Relaxed structures: Sn3Ge4Si5

The amount of Ga in Sn3Ge4Si5 was varied, by putting it in place of one Sn atom (next to 3 Si and 1 Sn) in cells of 36 and 24 atoms. In each cell the atoms and the lattice relaxed.

Ga substituting for Sn (next to 3 Si and 1 Sn) in Sn3Ge4Si5 (P3m1), 11.1% Ga, relaxed in PBEsol (GPAW):
{"group": "P31m", "cell": {"a": 7.005, "c": 20.272}, "sites": [["Ga", "1a", 0, 0, 0.6631], ["Ge", "1a", 0, 0, 0.2905], ["Ge", "2b", "1/3", "2/3", 0.2921], ["Ge", "3c", 0, 0.6662, 0.0181], ["Ge", "3c", 0, 0.6673, 0.8246], ["Ge", "3c", 0, 0.675, 0.4731], ["Si", "1a", 0, 0, 0.1718], ["Si", "1a", 0, 0, 0.864], ["Si", "1a", 0, 0, 0.9806], ["Si", "2b", "1/3", "2/3", 0.1729], ["Si", "2b", "1/3", "2/3", 0.863], ["Si", "2b", "1/3", "2/3", 0.9798], ["Si", "3c", 0, 0.6661, 0.1378], ["Si", "3c", 0, 0.6818, 0.7055], ["Sn", "1a", 0, 0, 0.533], ["Sn", "2b", "1/3", "2/3", 0.5234], ["Sn", "2b", "1/3", "2/3", 0.6618], ["Sn", "3c", 0, 0.6683, 0.3444]]}

Ga substituting for Sn (next to 3 Si and 1 Sn) in Sn3Ge4Si5 (P3m1), 16.7% Ga, relaxed in PBEsol (GPAW):
24
Lattice="-2.017 3.4935 0 -2.017 -3.4935 0 0 0 40.585" pbc="T T T"
Ge -2.017 -1.164 0.401
Si -2.017 -1.164 2.831
Si 0 0 3.539
Ge 0 0 5.946
Sn -2.017 -1.164 7.052
Ge -2.017 -1.164 9.659
Sn 0 0 10.847
Ga 0 0 13.518
Si -2.017 -1.164 14.248
Ge -2.017 -1.164 16.656
Si 0 0 17.462
Si 0 0 19.828
Ge -2.017 -1.164 20.613
Si -2.017 -1.164 23.047
Si 0 0 23.763
Ge 0 0 26.174
Sn -2.017 -1.164 27.227
Ge -2.017 -1.164 29.841
Sn 0 0 30.885
Sn 0 0 33.687
Si -2.017 -1.164 34.659
Ge -2.017 -1.164 37.076
Si 0 0 37.847
Si 0 0 40.216
